CsKGeF6 (P3m1)

This crystal was built from K2GeF6 (P-3m1) by replacing 50% of the K by Cs in an ordered pattern.

How was it computed?
The geometry is from PBEsol (VASP, 520 eV cutoff) under symmetry constraints. Single-point runs followed with the hybrid HSE06@PBE (GPAW). Values from the machine-learned potential PET-MAD-S 1.6+D3(BJ) follow a separate relaxation.

Computing times, on virtual CPUs of a shared Intel Xeon server
Method | k-points | One run
PBEsol (VASP) | 5×5×6 | not given
r2SCAN+D3(BJ) (GPAW) | 5×5×6 | 3.7 min on 4 CPUs
HSE06@PBE (GPAW) | 3×3×3 | 99 s on 2 CPUs
PET-MAD-S 1.6+D3(BJ) | n/a | under 1 s on 1 CPU
One run is the wall time to compute the 9-atom cell from scratch, at fixed geometry with those k-points, plus any analysis of its bands, orbitals and charges, which differs between methods.

Where are the atoms?
The crystal is trigonal (P3m1). Its primitive cell in POSCAR format:
CsKGeF6
1.0
0 2.9367 -5.0865
0 2.9367 5.0865
5.2239 0 0
F Cs K Ge
6 1 1 1
Direct
0.8522 0.1478 0.8214
0.8522 0.7043 0.8214
0.2957 0.1478 0.8214
0.1475 0.8525 0.2159
0.1475 0.2949 0.2159
0.7051 0.8525 0.2159
0.3333 0.6667 0.6704
0.6667 0.3333 0.1994
0 0 0.0184

What is known of its stability?
At 0 K, PBEsol finds no imaginary vibration at the zone centre.

What does the calculation predict?
Property | PBEsol | HSE06@PBE | PET-MAD-S 1.6+D3(BJ)
Band gap (eV) | 6.01 | 8.34 | n/a
Formation energy (eV/atom) | −2.783 | n/a | −3.033
Volume per atom (Å³) | 17.34 | n/a | 16.31
Mean static permittivity | 7.0 | n/a | n/a
Bulk modulus (GPa) | 15 | n/a | 18

In PBEsol the gap is direct; the valence edge is mainly F p. LDA in the program Quantum ESPRESSO disagrees on the volume per atom, giving 15.05 Å³.